Relaxed structures: CrPd6In

One point defect at a time was put into CrPd6In: In-on-Cr antisite; Pd-on-In antisite. The perfect cell has 32 atoms. Its lattice was held, and the atoms relaxed.

CrPd6In (started in P4/mmm), spin-polarized, relaxed in r2SCAN (VASP):
{"group": "Pmmm", "cell": {"a": 3.946, "b": 3.946, "c": 7.928}, "sites": [["Cr", "1a", 0, 0, 0], ["In", "1c", 0, 0, 0.5], ["Pd", "1f", 0.5, 0.5, 0], ["Pd", "1h", 0.5, 0.5, 0.5], ["Pd", "2r", 0, 0.5, 0.2419], ["Pd", "2s", 0.5, 0, 0.2421]]}

A neutral In-on-Cr antisite in CrPd6In (P4/mmm), 32-atom cell, spin-polarized, relaxed in PBEsol (our DFT code):
{"group": "Cmmm", "cell": {"a": 7.801, "b": 15.659, "c": 7.801}, "sites": [["Cr", "2b", 0, 0.5, 0], ["Cr", "2c", 0, 0.5, 0.5], ["Cr", "2d", 0, 0, 0.5], ["In", "2a", 0, 0, 0], ["In", "4i", 0, 0.2489, 0], ["In", "4j", 0, 0.2496, 0.5], ["Pd", "8m", 0.25, 0.25, 0.2512], ["Pd", "8n", 0, 0.1212, 0.2551], ["Pd", "8n", 0, 0.3797, 0.2516], ["Pd", "8o", 0.2451, 0.5, 0.2537], ["Pd", "8p", 0.2444, 0.3781, 0], ["Pd", "8q", 0.2483, 0.3803, 0.5]]}

A neutral In-on-Cr antisite in CrPd6In (P4/mmm), 32-atom cell, spin-polarized, relaxed in r2SCAN (VASP):
{"group": "Cmmm", "cell": {"a": 7.892, "b": 15.855, "c": 7.892}, "sites": [["Cr", "2b", 0, 0.5, 0], ["Cr", "2c", 0, 0.5, 0.5], ["Cr", "2d", 0, 0, 0.5], ["In", "2a", 0, 0, 0], ["In", "4i", 0, 0.2498, 0], ["In", "4j", 0, 0.2494, 0.5], ["Pd", "8m", 0.25, 0.25, 0.2509], ["Pd", "8n", 0, 0.1223, 0.2533], ["Pd", "8n", 0, 0.3782, 0.2516], ["Pd", "8o", 0.2462, 0.5, 0.2528], ["Pd", "8p", 0.2462, 0.3772, 0], ["Pd", "8q", 0.2484, 0.3786, 0.5]]}

A neutral Pd-on-In antisite in CrPd6In (P4/mmm), 32-atom cell, spin-polarized, relaxed in PBEsol (our DFT code):
{"group": "Cmmm", "cell": {"a": 7.801, "b": 15.659, "c": 7.801}, "sites": [["Cr", "4i", 0, 0.2515, 0], ["Cr", "4j", 0, 0.2493, 0.5], ["In", "2a", 0, 0, 0], ["In", "2b", 0, 0.5, 0], ["In", "2d", 0, 0, 0.5], ["Pd", "2c", 0, 0.5, 0.5], ["Pd", "8m", 0.25, 0.25, 0.2516], ["Pd", "8n", 0, 0.1305, 0.2507], ["Pd", "8n", 0, 0.37, 0.2516], ["Pd", "8o", 0.2485, 0.5, 0.2509], ["Pd", "8p", 0.25, 0.3688, 0], ["Pd", "8q", 0.2482, 0.3706, 0.5]]}

A neutral Pd-on-In antisite in CrPd6In (P4/mmm), 32-atom cell, spin-polarized, relaxed in r2SCAN (VASP):
{"group": "Cmmm", "cell": {"a": 7.892, "b": 15.855, "c": 7.892}, "sites": [["Cr", "4i", 0, 0.2513, 0], ["Cr", "4j", 0, 0.2492, 0.5], ["In", "2a", 0, 0, 0], ["In", "2b", 0, 0.5, 0], ["In", "2d", 0, 0, 0.5], ["Pd", "2c", 0, 0.5, 0.5], ["Pd", "8m", 0.25, 0.25, 0.2506], ["Pd", "8n", 0, 0.1288, 0.2504], ["Pd", "8n", 0, 0.3716, 0.2512], ["Pd", "8o", 0.2491, 0.5, 0.2509], ["Pd", "8p", 0.2499, 0.371, 0], ["Pd", "8q", 0.2485, 0.3718, 0.5]]}
